Relaxed structures: WMoSSe3

One point defect at a time was put into WMoSSe3: Mo-on-S antisite; Se vacancy (site 3 of 3); W vacancy. The perfect cell has 24 atoms. Its lattice was held, and the atoms relaxed.

WMoSSe3 (Pmn21), relaxed in rVV10:
{"group": "Pmn2_1", "cell": {"a": 3.318, "b": 5.746, "c": 13.014}, "sites": [["Mo", "2a", 0, 0.5874, 0.7479], ["S", "2a", 0, 0.9188, 0.6299], ["Se", "2a", 0, 0.5817, 0.1168], ["Se", "2a", 0, 0.583, 0.3776], ["Se", "2a", 0, 0.9194, 0.8805], ["W", "2a", 0, 0.9177, 0.2473]]}

A neutral Mo-on-S antisite in WMoSSe3 (Pmn21), 24-atom cell, spin-polarized, relaxed in rVV10:
24
Lattice="-3.3177 5.7459 0 -3.3177 -5.7459 0 3.3177 0 13.0138" pbc="T T T"
Se -1.659 -2.435 1.549
Se -1.659 3.318 1.552
S -3.322 0.443 1.728
S 0.005 0.443 1.728
W -1.659 -0.501 3.24
Mo -3.321 -3.397 3.267
W -4.976 -0.505 3.26
Mo -3.314 2.349 3.267
Se -1.659 -2.411 4.952
Se -3.305 0.431 4.993
Se -0.013 0.431 4.993
Se -1.659 3.325 4.957
Mo -1.659 -0.413 7.798
Se 0.027 -3.307 8.004
Se -0.027 2.439 8.004
S 1.659 -0.457 8.203
Mo -1.659 -2.303 9.723
W -3.284 0.472 9.727
W -0.034 0.472 9.727
Mo -1.659 3.406 9.729
Se 0.001 -3.323 11.413
Se -0.001 2.423 11.413
Se 1.659 -0.452 11.467
Se -1.659 -0.448 11.471

A neutral Se vacancy (site 3 of 3) in WMoSSe3 (Pmn21), 24-atom cell, relaxed in rVV10:
23
Lattice="-3.3177 5.7459 0 -3.3177 -5.7459 0 3.3177 0 13.0138" pbc="T T T"
Se -1.659 3.358 1.497
S -3.318 0.462 1.677
S 0.001 0.462 1.677
Mo -3.266 -3.337 3.2
W -4.976 -0.472 3.188
W -1.659 -0.515 3.205
Mo -3.369 2.409 3.2
Se -1.659 -2.387 4.913
Se -3.296 0.49 4.911
Se -0.021 0.49 4.911
Se -1.659 3.327 4.87
Se -0.001 -3.35 8.051
Se 0.001 2.396 8.051
S -1.659 -0.473 8.224
S 1.659 -0.471 8.222
Mo -1.659 -2.378 9.76
W -3.318 0.467 9.753
W 0.001 0.467 9.753
Mo -1.659 3.369 9.753
Se 0.005 -3.354 11.449
Se -0.005 2.392 11.449
Se -1.659 -0.47 11.483
Se 1.659 -0.476 11.486
